Relaxed structures: Ti4Nb4Zn

Films of Ti4Nb4Zn with (100) faces were cut to different thicknesses. Each has the bulk's composition, and bare surfaces. Indices refer to the conventional cell of the ordered crystal (I4/mmm). The in-plane lattice was held at the bulk's, and all atoms relaxed.

Ti4Nb4Zn (I4/mmm), relaxed in r2SCAN+rVV10:
{"group": "I4/mmm", "cell": {"a": 9.415, "c": 3.411}, "sites": [["Nb", "8i", 0, 0.3296, 0], ["Ti", "8h", 0.1638, 0.1638, 0.5], ["Zn", "2a", 0, 0, 0]]}

The (100) surface of Ti4Nb4Zn (I4/mmm), 4.7 Å film, relaxed in r2SCAN:
9
Lattice="9.4449 0 0 0 3.4201 0 0 0 16.1873" pbc="T T F"
Nb 0 0 6.7
Ti 3.2 0 6.651
Ti 6.245 0 6.651
Nb 1.673 1.71 8.094
Zn 4.722 1.71 8.094
Nb 7.772 1.71 8.094
Nb 0 0 9.487
Ti 3.2 0 9.537
Ti 6.245 0 9.537

The (100) surface of Ti4Nb4Zn (I4/mmm), 4.7 Å film, relaxed in PBEsol:
9
Lattice="9.3598 0 0 0 3.3821 0 0 0 16.1873" pbc="T T F"
Nb 0 0 6.705
Ti 3.165 0 6.654
Ti 6.194 0 6.654
Nb 1.663 1.691 8.094
Zn 4.68 1.691 8.094
Nb 7.696 1.691 8.094
Nb 0 0 9.482
Ti 3.165 0 9.534
Ti 6.194 0 9.534

The (100) surface of Ti4Nb4Zn (I4/mmm), 4.7 Å film, relaxed in r2SCAN+rVV10:
9
Lattice="9.4172 0 0 0 3.4096 0 0 0 16.1873" pbc="T T F"
Ti 3.191 0 6.646
Ti 6.226 0 6.646
Nb 0 0 6.697
Nb 1.669 1.705 8.094
Zn 4.709 1.705 8.094
Nb 7.748 1.705 8.094
Nb 0 0 9.49
Ti 3.191 0 9.542
Ti 6.226 0 9.542

The (100) surface of Ti4Nb4Zn (I4/mmm), 9.4 Å film, relaxed in r2SCAN:
18
Lattice="9.4449 0 0 0 3.4201 0 0 0 20.8673" pbc="T T F"
Nb 0 0 6.619
Ti 3.234 0 6.601
Ti 6.211 0 6.601
Nb 1.661 1.71 7.984
Nb 7.784 1.71 7.984
Zn 4.722 1.71 8.115
Nb 0 0 9.578
Ti 3.178 0 9.629
Ti 6.267 0 9.629
Ti 1.545 1.71 11.238
Ti 7.9 1.71 11.238
Nb 4.722 1.71 11.289
Zn 0 0 12.752
Nb 3.062 0 12.883
Nb 6.383 0 12.883
Nb 4.722 1.71 14.248
Ti 1.488 1.71 14.266
Ti 7.957 1.71 14.266

The (100) surface of Ti4Nb4Zn (I4/mmm), 9.4 Å film, relaxed in PBEsol:
18
Lattice="9.3598 0 0 0 3.3821 0 0 0 20.8673" pbc="T T F"
Nb 0 0 6.648
Ti 3.196 0 6.623
Ti 6.164 0 6.623
Nb 1.645 1.691 8.018
Nb 7.715 1.691 8.018
Zn 4.68 1.691 8.131
Nb 0 0 9.602
Ti 3.148 0 9.634
Ti 6.212 0 9.634
Ti 1.532 1.691 11.233
Ti 7.828 1.691 11.233
Nb 4.68 1.691 11.266
Zn 0 0 12.736
Nb 3.035 0 12.85
Nb 6.325 0 12.85
Ti 1.484 1.691 14.244
Nb 4.68 1.691 14.22
Ti 7.876 1.691 14.244

The (100) surface of Ti4Nb4Zn (I4/mmm), 9.4 Å film, relaxed in r2SCAN+rVV10:
18
Lattice="9.4172 0 0 0 3.4096 0 0 0 20.8673" pbc="T T F"
Nb 0 0 6.622
Ti 3.229 0 6.602
Ti 6.189 0 6.602
Nb 1.657 1.705 7.991
Nb 7.76 1.705 7.991
Zn 4.709 1.705 8.124
Nb 0 0 9.583
Ti 3.169 0 9.631
Ti 6.249 0 9.631
Ti 1.54 1.705 11.237
Ti 7.877 1.705 11.237
Nb 4.709 1.705 11.285
Zn 0 0 12.744
Nb 3.051 0 12.876
Nb 6.366 0 12.876
Nb 4.709 1.705 14.245
Ti 1.48 1.705 14.265
Ti 7.937 1.705 14.265

The (100) surface of Ti4Nb4Zn (I4/mmm), 14.0 Å film, relaxed in r2SCAN:
27
Lattice="9.4449 0 0 0 3.4201 0 0 0 25.5474" pbc="T T F"
Nb 0 0 6.61
Ti 3.225 0 6.569
Ti 6.22 0 6.569
Nb 1.652 1.71 7.98
Nb 7.792 1.71 7.98
Zn 4.722 1.71 8.061
Nb 0 0 9.584
Ti 3.203 0 9.589
Ti 6.242 0 9.589
Ti 1.56 1.71 11.216
Nb 4.722 1.71 11.187
Ti 7.885 1.71 11.216
Zn 0 0 12.774
Nb 3.098 0 12.774
Nb 6.347 0 12.774
Ti 1.56 1.71 14.331
Ti 7.885 1.71 14.331
Nb 4.722 1.71 14.36
Nb 0 0 15.964
Ti 3.203 0 15.958
Ti 6.242 0 15.958
Zn 4.722 1.71 17.486
Nb 1.652 1.71 17.567
Nb 7.792 1.71 17.567
Nb 0 0 18.937
Ti 3.225 0 18.978
Ti 6.22 0 18.978

The (100) surface of Ti4Nb4Zn (I4/mmm), 14.0 Å film, relaxed in PBEsol:
27
Lattice="9.3598 0 0 0 3.3821 0 0 0 25.5474" pbc="T T F"
Ti 3.192 0 6.615
Ti 6.168 0 6.615
Nb 0 0 6.657
Nb 1.638 1.691 8.029
Nb 7.722 1.691 8.029
Zn 4.68 1.691 8.108
Nb 0 0 9.621
Ti 3.17 0 9.621
Ti 6.19 0 9.621
Ti 1.545 1.691 11.229
Nb 4.68 1.691 11.198
Ti 7.815 1.691 11.229
Zn 0 0 12.774
Nb 3.065 0 12.774
Nb 6.295 0 12.774
Ti 1.545 1.691 14.319
Nb 4.68 1.691 14.35
Ti 7.815 1.691 14.319
Nb 0 0 15.927
Ti 3.17 0 15.927
Ti 6.19 0 15.927
Zn 4.68 1.691 17.439
Nb 1.638 1.691 17.519
Nb 7.722 1.691 17.519
Nb 0 0 18.891
Ti 3.192 0 18.933
Ti 6.168 0 18.933

The (100) surface of Ti4Nb4Zn (I4/mmm), 14.0 Å film, relaxed in r2SCAN+rVV10:
27
Lattice="9.4172 0 0 0 3.4096 0 0 0 25.5474" pbc="T T F"
Nb 0 0 6.62
Ti 3.22 0 6.578
Ti 6.198 0 6.578
Nb 1.649 1.705 7.995
Nb 7.768 1.705 7.995
Zn 4.709 1.705 8.078
Nb 0 0 9.595
Ti 3.193 0 9.597
Ti 6.224 0 9.597
Ti 1.553 1.705 11.221
Nb 4.709 1.705 11.19
Ti 7.864 1.705 11.221
Zn 0 0 12.774
Nb 3.087 0 12.774
Nb 6.33 0 12.774
Ti 1.553 1.705 14.326
Ti 7.864 1.705 14.326
Nb 4.709 1.705 14.357
Ti 3.193 0 15.95
Ti 6.224 0 15.95
Nb 0 0 15.953
Zn 4.709 1.705 17.47
Nb 1.649 1.705 17.553
Nb 7.768 1.705 17.553
Nb 0 0 18.927
Ti 3.22 0 18.969
Ti 6.198 0 18.969

The (100) surface of Ti4Nb4Zn (I4/mmm), 18.7 Å film, relaxed in r2SCAN:
36
Lattice="9.4449 0 0 0 3.4201 0 0 0 30.2274" pbc="T T F"
Nb 0 0 6.591
Ti 3.224 0 6.55
Ti 6.221 0 6.55
Nb 1.653 1.71 7.962
Zn 4.722 1.71 8.038
Nb 7.792 1.71 7.962
Nb 0 0 9.563
Ti 3.207 0 9.571
Ti 6.238 0 9.571
Ti 1.568 1.71 11.182
Nb 4.722 1.71 11.181
Ti 7.876 1.71 11.182
Zn 0 0 12.73
Nb 3.108 0 12.762
Nb 6.337 0 12.762
Ti 1.549 1.71 14.286
Ti 7.896 1.71 14.286
Nb 4.722 1.71 14.379
Nb 0 0 15.848
Ti 3.174 0 15.942
Ti 6.271 0 15.942
Nb 1.615 1.71 17.465
Zn 4.722 1.71 17.498
Nb 7.83 1.71 17.465
Nb 0 0 19.046
Ti 3.154 0 19.046
Ti 6.291 0 19.046
Ti 1.516 1.71 20.656
Nb 4.722 1.71 20.664
Ti 7.929 1.71 20.656
Zn 0 0 22.189
Nb 3.069 0 22.266
Nb 6.375 0 22.266
Nb 4.722 1.71 23.636
Ti 1.499 1.71 23.677
Ti 7.946 1.71 23.677

The (100) surface of Ti4Nb4Zn (I4/mmm), 18.7 Å film, relaxed in PBEsol:
36
Lattice="9.3598 0 0 0 3.3821 0 0 0 30.2274" pbc="T T F"
Ti 3.192 0 6.615
Ti 6.168 0 6.615
Nb 0 0 6.657
Nb 1.639 1.691 8.028
Nb 7.721 1.691 8.028
Zn 4.68 1.691 8.108
Nb 0 0 9.62
Ti 3.171 0 9.624
Ti 6.189 0 9.624
Ti 1.55 1.691 11.22
Nb 4.68 1.691 11.207
Ti 7.81 1.691 11.22
Zn 0 0 12.76
Nb 3.077 0 12.776
Nb 6.283 0 12.776
Ti 1.537 1.691 14.299
Ti 7.823 1.691 14.299
Nb 4.68 1.691 14.38
Nb 0 0 15.848
Ti 3.143 0 15.928
Ti 6.217 0 15.928
Nb 1.603 1.691 17.452
Zn 4.68 1.691 17.468
Nb 7.756 1.691 17.452
Nb 0 0 19.02
Ti 3.13 0 19.007
Ti 6.23 0 19.007
Ti 1.509 1.691 20.604
Nb 4.68 1.691 20.608
Ti 7.85 1.691 20.604
Zn 0 0 22.119
Nb 3.041 0 22.2
Nb 6.319 0 22.2
Ti 1.488 1.691 23.612
Nb 4.68 1.691 23.57
Ti 7.872 1.691 23.612

The (100) surface of Ti4Nb4Zn (I4/mmm), 18.7 Å film, relaxed in r2SCAN+rVV10:
36
Lattice="9.4172 0 0 0 3.4096 0 0 0 30.2274" pbc="T T F"
Nb 0 0 6.607
Ti 3.218 0 6.566
Ti 6.199 0 6.566
Nb 1.65 1.705 7.982
Nb 7.767 1.705 7.982
Zn 4.709 1.705 8.063
Nb 0 0 9.581
Ti 3.195 0 9.588
Ti 6.222 0 9.588
Ti 1.56 1.705 11.195
Nb 4.709 1.705 11.19
Ti 7.857 1.705 11.195
Zn 0 0 12.739
Nb 3.097 0 12.768
Nb 6.32 0 12.768
Ti 1.543 1.705 14.288
Ti 7.874 1.705 14.288
Nb 4.709 1.705 14.381
Nb 0 0 15.846
Ti 3.166 0 15.94
Ti 6.252 0 15.94
Nb 1.611 1.705 17.46
Zn 4.709 1.705 17.488
Nb 7.806 1.705 17.46
Nb 0 0 19.037
Ti 3.149 0 19.032
Ti 6.269 0 19.032
Ti 1.513 1.705 20.64
Nb 4.709 1.705 20.647
Ti 7.904 1.705 20.64
Zn 0 0 22.165
Nb 3.059 0 22.245
Nb 6.358 0 22.245
Nb 4.709 1.705 23.62
Ti 1.49 1.705 23.662
Ti 7.927 1.705 23.662
